Crystal record: MnCu2 (Cmcm)

This crystal was derived from VAu2 (Cmcm) by replacing Au by Cu, then replacing V by Mn.

How was it computed?
We optimised the atoms and lattice with plane-wave r2SCAN in VASP, keeping the symmetry. For comparison we relaxed it with PBEsol (VASP) and the machine-learned potential MACE-MPA-0.

Computing times, on virtual CPUs of a shared Intel Xeon server
Method | k-points | One run
r2SCAN (VASP) | 10×10×9 | not given
r2SCAN (GPAW) | 10×10×9 | 3.8 min on 8 CPUs
PBEsol (VASP) | 10×10×9 | not given
mBEEF (VASP) | 10×10×9 | not given
MACE-MPA-0 | n/a | under 1 s on 1 CPU
One run is the wall time to compute the 6-atom cell from scratch, at fixed geometry with those k-points, plus any analysis of its bands, orbitals and charges, which differs between methods.

r2SCAN tends to overstate a metal's moments. The formation energy's elemental references include antiferromagnetic fcc Mn. The density of states is a broadened average over interpolated bands, and can be 20% or more from the value at the Fermi level itself. Bulk MnCu2 was computed with parallel spins. At its relaxed geometry under PBEsol, the lower of two antiparallel starts ends about 115 meV per magnetic atom higher, and no other order was tried.

Where are the atoms?
Orthorhombic, Cmcm (No. 63), with a = 8.074 Å, b = 4.332 Å, c = 4.312 Å
Mn 4c (0, 0.231, 3/4)
Cu 8g (0.170, 0.275, 1/4)

What does the calculation predict?
Property | Method and value
Formation energy (eV/atom) | r2SCAN gives −0.053, PBEsol gives 0.138, MACE-MPA-0 gives 0.078
Spin moment per atom (μB) | r2SCAN gives 1.32, PBEsol gives 1.23
Volume per atom (Å³) | r2SCAN gives 12.57, PBEsol gives 12.05, MACE-MPA-0 gives 12.83
Bulk modulus (GPa) | MACE-MPA-0 gives 122
Density of states within 0.4 eV of E_F (states/eV per atom) | r2SCAN gives 0.30, PBEsol gives 0.42

It has no band gap in r2SCAN, and the states at the Fermi level are mainly Mn d and Cu d.

What is known of its stability?
At 0 K, MACE-MPA-0 finds no imaginary vibration in a supercell of 48 atoms.